Relaxed structures: TiS2

In TiS2, one Ti atom in 9 was replaced by V, Nb or Hf. All runs used one cell of 27 atoms, in which the atoms and the lattice relaxed.

TiS2 (P-3m1), relaxed in r2SCAN+D3(BJ)-ATM:
{"group": "P-3m1", "cell": {"a": 3.408, "c": 5.746}, "sites": [["S", "2d", "1/3", "2/3", 0.7556], ["Ti", "1a", 0, 0, 0]]}

V substituting for Ti in TiS2 (P-3m1), 1 in 9, spin-polarized, relaxed in r2SCAN+D3(BJ):
{"group": "R-3m", "cell": {"a": 10.16, "c": 17.098}, "sites": [["S", "18h", 0.1093, 0.2186, 0.9181], ["S", "18h", 0.1106, 0.5553, 0.9175], ["S", "18h", 0.1109, 0.5555, 0.2509], ["Ti", "6c", 0, 0, 0.3328], ["Ti", "18f", 0, 0.3318, 0], ["V", "3a", 0, 0, 0]]}

V substituting for Ti in TiS2 (P-3m1), 1 in 9, spin-polarized, relaxed in rVV10:
{"group": "R-3m", "cell": {"a": 10.255, "c": 17.205}, "sites": [["S", "18h", 0.1091, 0.2181, 0.9171], ["S", "18h", 0.1106, 0.5553, 0.9168], ["S", "18h", 0.1107, 0.5554, 0.2502], ["Ti", "6c", 0, 0, 0.3326], ["Ti", "18f", 0, 0.3316, 0], ["V", "3a", 0, 0, 0]]}

V substituting for Ti in TiS2 (P-3m1), 1 in 9, spin-polarized, relaxed in r2SCAN+D3(BJ)-ATM:
{"group": "R-3m", "cell": {"a": 10.179, "c": 17.238}, "sites": [["S", "18h", 0.1093, 0.2185, 0.9189], ["S", "18h", 0.1106, 0.5553, 0.9182], ["S", "18h", 0.1109, 0.5555, 0.2516], ["Ti", "6c", 0, 0, 0.3328], ["Ti", "18f", 0, 0.332, 0], ["V", "3a", 0, 0, 0]]}

Nb substituting for Ti in TiS2 (P-3m1), 1 in 9, relaxed in r2SCAN+D3(BJ):
{"group": "R-3m", "cell": {"a": 10.193, "c": 17.158}, "sites": [["Nb", "3a", 0, 0, 0], ["S", "18h", 0.1085, 0.5543, 0.5829], ["S", "18h", 0.1105, 0.5552, 0.2509], ["S", "18h", 0.1108, 0.2216, 0.2512], ["Ti", "6c", 0, 0, 0.3349], ["Ti", "18f", 0, 0.3354, 0]]}

Nb substituting for Ti in TiS2 (P-3m1), 1 in 9, relaxed in rVV10:
{"group": "R-3m", "cell": {"a": 10.309, "c": 17.26}, "sites": [["Nb", "3a", 0, 0, 0], ["S", "18h", 0.1085, 0.5542, 0.5824], ["S", "18h", 0.1104, 0.5552, 0.2503], ["S", "18h", 0.1108, 0.2216, 0.2506], ["Ti", "6c", 0, 0, 0.3353], ["Ti", "18f", 0, 0.3356, 0]]}

Nb substituting for Ti in TiS2 (P-3m1), 1 in 9, relaxed in r2SCAN+D3(BJ)-ATM:
{"group": "R-3m", "cell": {"a": 10.207, "c": 17.316}, "sites": [["Nb", "3a", 0, 0, 0], ["S", "18h", 0.1085, 0.5543, 0.5837], ["S", "18h", 0.1105, 0.5552, 0.2516], ["S", "18h", 0.1108, 0.2216, 0.2519], ["Ti", "6c", 0, 0, 0.3349], ["Ti", "18f", 0, 0.3353, 0]]}

Hf substituting for Ti in TiS2 (P-3m1), 1 in 9, relaxed in r2SCAN+D3(BJ):
{"group": "R-3m", "cell": {"a": 10.295, "c": 17.156}, "sites": [["Hf", "3a", 0, 0, 0], ["S", "18h", 0.1024, 0.5512, 0.5836], ["S", "18h", 0.1106, 0.2212, 0.2522], ["S", "18h", 0.1111, 0.2221, 0.5848], ["Ti", "6c", 0, 0, 0.3352], ["Ti", "18f", 0, 0.3359, 0]]}

Hf substituting for Ti in TiS2 (P-3m1), 1 in 9, relaxed in rVV10:
{"group": "R-3m", "cell": {"a": 10.406, "c": 17.226}, "sites": [["Hf", "3a", 0, 0, 0], ["S", "18h", 0.1022, 0.5511, 0.5828], ["S", "18h", 0.1105, 0.2211, 0.2515], ["S", "18h", 0.1111, 0.2221, 0.584], ["Ti", "6c", 0, 0, 0.3355], ["Ti", "18f", 0, 0.3362, 0]]}

Hf substituting for Ti in TiS2 (P-3m1), 1 in 9, relaxed in r2SCAN+D3(BJ)-ATM:
{"group": "R-3m", "cell": {"a": 10.309, "c": 17.303}, "sites": [["Hf", "3a", 0, 0, 0], ["S", "18h", 0.1024, 0.5512, 0.5843], ["S", "18h", 0.1106, 0.2211, 0.253], ["S", "18h", 0.1111, 0.2221, 0.5855], ["Ti", "6c", 0, 0, 0.3353], ["Ti", "18f", 0, 0.3359, 0]]}
